Crystal record: NaRhBr6 (R-3)

This crystal was built from NaRhF6 (R-3) by replacing F by Br.

r2SCAN: meta-GGA DFT (VASP), gave the structure
PBEsol: plane-wave DFT (Quantum ESPRESSO), relaxed for itself
SevenNet-l3i5: machine-learned potential, relaxed for itself

Computing times, on virtual CPUs of a shared Intel Xeon server
Method | k-points | One run
r2SCAN (VASP) | 8×8×8 | not given
r2SCAN (GPAW) | 8×8×8 | 6.7 min on 8 CPUs
PBEsol (Quantum ESPRESSO) | 8×8×8 | not given
mBEEF (VASP) | 8×8×8 | not given
SevenNet-l3i5 | n/a | under 1 s on 1 CPU
PBEsol+DMFT (w2dynamics) | 6×6×6 | not given
One run is the wall time to compute the 8-atom cell from scratch, at fixed geometry with those k-points, plus any analysis of its bands, orbitals and charges, which differs between methods. DMFT's k-points and times are for primitive cells, which can have fewer atoms, and one run covers its bands and all the iterations of its loop.

The formation energy's elemental references include the Br2 molecule. The density of states is a broadened average over interpolated bands, and can be 20% or more from the value at the Fermi level itself.

Method | Formation energy (eV/atom) | Volume per atom (Å³) | Bulk modulus (GPa) | Density of states at E_F (states/eV per atom)
r2SCAN | −0.726 | 27.52 | n/a | 0.92
PBEsol | −0.659 | 26.40 | n/a | 0.83
SevenNet-l3i5 | −0.590 | 30.69 | 12 | n/a

It has no band gap in r2SCAN, and the states at the Fermi level are mainly Br p and Rh d. The hybrid HSE06 in the program VASP has no result, as it failed a test of convergence. Dynamical mean-field theory (PBEsol+DMFT in w2dynamics; U = 4.5 eV and J = 0.67 eV on Rh d; a static U of 3 eV on Br p) describes the paramagnet at 600 K. Such results depend on U and J, and some true Mott insulators stay metals. The paramagnet is a Fermi liquid. It has a mass enhancement of 1.0 and no large unscreened d moment.

At 0 K, SevenNet-l3i5 finds no imaginary vibration in a supercell of 64 atoms.

The crystal is trigonal (R-3). Its primitive cell in fractional coordinates:
a, b, c = 6.857, 6.857, 6.857 Å; α, β, γ = 58.5°, 58.5°, 58.5°
Br 0.9082 0.2988 0.5337
Br 0.0918 0.7012 0.4663
Br 0.2988 0.5337 0.9082
Br 0.7012 0.4663 0.0918
Br 0.5337 0.9082 0.2988
Br 0.4663 0.0918 0.7012
Na 0 0 0
Rh 0.5 0.5 0.5